Relaxed structures: Bi2Sb4Se2Te7

Sheets with different numbers of (001) layers were taken from layered Bi2Sb4Se2Te7, stacked as in the bulk. Indices refer to the conventional cell of the ordered crystal (C2/m). Each sheet stands free in vacuum, and its atoms and in-plane lattice relaxed.

A sheet of Bi2Sb4Se2Te7 (C2/m), 1 layer, relaxed in PBE+D3(BJ) (VASP):
15
Lattice="11.2031 0.0016 0 -0.7967 4.1475 0 0 0 20.4602" pbc="T T F"
Te 7.829 3.654 6.495
Te 4.857 0.933 6.687
Te 0.918 2.327 6.659
Bi 9.53 1.831 8.236
Sb 2.479 0.476 8.411
Sb 5.61 3.228 8.433
Te 0 0 10.23
Se 7.193 1.382 10.227
Se 3.213 2.767 10.233
Sb 4.797 0.921 12.027
Sb 7.927 3.673 12.049
Bi 0.876 2.319 12.224
Te 9.489 1.823 13.802
Te 5.549 3.216 13.773
Te 2.578 0.495 13.966

A sheet of Bi2Sb4Se2Te7 (C2/m), 2 layers, relaxed in PBE+D3(BJ) (VASP):
30
Lattice="11.2254 -0.0004 0 -0.799 4.1597 0 0 0 30.3533" pbc="T T F"
Te 7.837 3.662 6.459
Te 0.925 2.334 6.641
Te 4.862 0.934 6.659
Bi 9.54 1.833 8.194
Sb 2.485 0.477 8.386
Sb 5.613 3.235 8.397
Se 7.197 1.382 10.186
Se 3.236 2.778 10.212
Te 10.422 4.159 10.183
Sb 4.81 0.924 12.009
Sb 7.933 3.68 11.982
Bi 0.877 2.325 12.162
Te 9.508 1.826 13.73
Te 5.587 3.23 13.751
Te 2.55 0.49 13.932
Te 10.307 4.136 16.422
Te 7.27 1.396 16.602
Te 3.349 2.8 16.623
Bi 0.755 2.302 18.191
Sb 8.047 3.702 18.344
Sb 4.924 0.946 18.371
Se 9.621 1.848 20.141
Te 2.435 0.468 20.17
Se 5.66 3.244 20.168
Sb 7.244 1.391 21.956
Sb 10.372 4.149 21.968
Bi 3.317 2.794 22.16
Te 0.706 2.292 23.713
Te 7.995 3.692 23.694
Te 5.02 0.964 23.894
